Relaxed structures: Si5C2Ge3

Films of Si5C2Ge3 with (100) faces were cut to different thicknesses. Each has the bulk's composition, and bare surfaces. Indices refer to the conventional cell of the ordered crystal (I-4m2). The in-plane lattice was held at the bulk's, and all atoms relaxed.

Si5C2Ge3 (I-4m2), relaxed in PBE (Quantum ESPRESSO):
{"group": "I-4m2", "cell": {"a": 3.571, "c": 25.978}, "sites": [["C", "4f", 0, 0.5, 0.6539], ["Ge", "2c", 0, 0.5, 0.25], ["Ge", "4f", 0, 0.5, 0.0574], ["Si", "2a", 0, 0, 0], ["Si", "4e", 0, 0, 0.1922], ["Si", "4e", 0, 0, 0.384]]}

The (100) surface of Si5C2Ge3 (I-4m2), 3.6 Å film, relaxed in PBE (Quantum ESPRESSO):
20
Lattice="3.5709 0 0 0 25.978 0 0 0 14.7858" pbc="T T F"
Ge 0 14.15 4.668
Si 1.785 14.867 6.294
Ge 0 25.797 6.259
Si 0 13.057 6.775
Ge 1.785 6.578 6.875
C 1.785 16.566 7.009
Si 0 17.339 7.141
Si 0 23.471 7.106
C 1.785 22.679 7.216
Si 1.785 20.847 7.307
Si 0 7.858 7.479
Si 1.785 4.35 7.645
C 0 9.69 7.57
Si 1.785 10.482 7.679
C 0 3.577 7.777
Ge 0 19.567 7.91
Si 1.785 0.068 8.01
Si 0 1.878 8.492
Ge 1.785 12.808 8.527
Ge 1.785 1.162 10.118

The (100) surface of Si5C2Ge3 (I-4m2), 5.4 Å film, relaxed in PBE (Quantum ESPRESSO):
30
Lattice="3.5709 0 0 0 25.978 0 0 0 16.5717" pbc="T T F"
Ge 0 14.611 5.917
Ge 0 19.328 5.956
Ge 0 24.049 5.985
C 0 4.089 6.671
C 0 9.387 6.67
Si 1.785 4.733 6.789
Si 1.785 10.012 6.807
Si 1.785 15.867 6.987
Si 1.785 20.628 6.956
Si 1.785 25.312 7.008
Ge 1.785 1.412 8.286
Si 0 3.114 8.286
Ge 1.785 6.702 8.286
Si 0 8.433 8.286
Ge 1.785 11.989 8.286
Si 0 13.868 8.286
C 1.785 17.235 8.286
Si 0 18.348 8.286
C 1.785 21.953 8.286
Si 0 23.057 8.286
Si 1.785 15.867 9.584
Si 1.785 20.628 9.616
Si 1.785 25.312 9.563
Si 1.785 4.733 9.783
Si 1.785 10.012 9.765
C 0 4.089 9.9
C 0 9.387 9.901
Ge 0 19.328 10.615
Ge 0 24.049 10.587
Ge 0 14.611 10.655

The (100) surface of Si5C2Ge3 (I-4m2), 7.1 Å film, relaxed in PBE (Quantum ESPRESSO):
40
Lattice="3.5709 0 0 0 25.978 0 0 0 18.3575" pbc="T T F"
Si 1.785 4.62 6.067
Ge 0 15.247 6.093
C 0 3.924 6.174
C 0 9.569 6.2
Si 1.785 10.27 6.249
Ge 0 23.638 6.556
Ge 0 19.337 6.975
Si 1.785 25.067 7.146
Ge 1.785 6.615 7.3
Si 0 8.189 7.432
Si 1.785 15.87 7.588
Si 0 2.855 7.677
Ge 1.785 12.036 7.815
Ge 1.785 1.3 7.989
Si 0 13.674 8.013
Si 1.785 20.535 8.024
Si 0 23.018 8.979
C 1.785 16.978 9.121
Si 0 18.025 9.103
C 0 3.989 9.236
C 0 9.014 9.181
C 1.785 22.003 9.176
Si 1.785 5.036 9.255
Si 1.785 10.029 9.378
Si 1.785 0.685 10.345
Si 0 7.546 10.333
Ge 0 14.289 10.368
Ge 0 25.025 10.543
Si 1.785 15.844 10.68
Si 0 2.881 10.77
Si 1.785 21.178 10.926
Ge 0 19.604 11.058
Si 0 12.078 11.211
Ge 1.785 6.348 11.382
Ge 1.785 10.649 11.801
Si 0 23.259 12.108
C 1.785 16.913 12.183
C 1.785 22.558 12.158
Ge 1.785 2.258 12.265
Si 0 17.609 12.291
